Relaxed structures: FeRuCo2Ni2

A uniaxial stress strained FeRuCo2Ni2 along [010]. Positive strain is tensile. Indices refer to the conventional cell of the ordered crystal (Pm). On the hexagonal axes of the simpler crystal in which Ru and Fe aren't told apart, [010] is of the type <11-20>. The atoms and the rest of the lattice relaxed, so that the only stress is the imposed one.

FeRuCo2Ni2 (Pm), spin-polarized, relaxed in PBE (VASP):
{"group": "Pm", "cell": {"a": 4.405, "b": 2.538, "c": 6.216, "beta": 90.02}, "sites": [["Co", "1a", 0.6623, 0, 0.6641], ["Co", "1b", 0.1678, 0.5, 0.6637], ["Fe", "1b", 0.5007, 0.5, 0.9991], ["Ni", "1a", 0.3363, 0, 0.3366], ["Ni", "1b", 0.8325, 0.5, 0.3401], ["Ru", "1a", 0.0004, 0, 0.9963]]}

FeRuCo2Ni2 (Pm), -1% uniaxial strain along [010], spin-polarized, relaxed in PBE (VASP):
{"group": "Pm", "cell": {"a": 4.423, "b": 2.512, "c": 6.229, "beta": 90.36}, "sites": [["Co", "1a", 0.6623, 0, 0.6639], ["Co", "1b", 0.1676, 0.5, 0.6636], ["Fe", "1b", 0.5008, 0.5, 0.9992], ["Ni", "1a", 0.3364, 0, 0.3368], ["Ni", "1b", 0.8325, 0.5, 0.3401], ["Ru", "1a", 0.0005, 0, 0.9964]]}

FeRuCo2Ni2 (Pm), +1% uniaxial strain along [010], spin-polarized, relaxed in PBE (VASP):
{"group": "Pm", "cell": {"a": 4.387, "b": 2.563, "c": 6.204, "beta": 90.34}, "sites": [["Co", "1a", 0.6624, 0, 0.3358], ["Co", "1b", 0.168, 0.5, 0.3363], ["Fe", "1b", 0.5006, 0.5, 0.0009], ["Ni", "1a", 0.3363, 0, 0.6635], ["Ni", "1b", 0.8324, 0.5, 0.6598], ["Ru", "1a", 0.0003, 0, 0.0037]]}

FeRuCo2Ni2 (Pm), +2% uniaxial strain along [010], spin-polarized, relaxed in PBE (VASP):
{"group": "Pm", "cell": {"a": 4.369, "b": 2.589, "c": 6.192, "beta": 90.72}, "sites": [["Co", "1a", 0.6623, 0, 0.3356], ["Co", "1b", 0.1683, 0.5, 0.3364], ["Fe", "1b", 0.5005, 0.5, 0.001], ["Ni", "1a", 0.3363, 0, 0.6637], ["Ni", "1b", 0.8324, 0.5, 0.6597], ["Ru", "1a", 0.0002, 0, 0.0036]]}

FeRuCo2Ni2 (Pm), +2% uniaxial strain along [010], other dimensions held, spin-polarized, relaxed in PBE (VASP):
{"group": "Pm", "cell": {"a": 4.405, "b": 2.589, "c": 6.216, "beta": 90.02}, "sites": [["Co", "1a", 0.6623, 0, 0.6637], ["Co", "1b", 0.1678, 0.5, 0.6643], ["Fe", "1b", 0.5007, 0.5, 0.9991], ["Ni", "1a", 0.3362, 0, 0.3368], ["Ni", "1b", 0.8325, 0.5, 0.3398], ["Ru", "1a", 0.0005, 0, 0.9964]]}
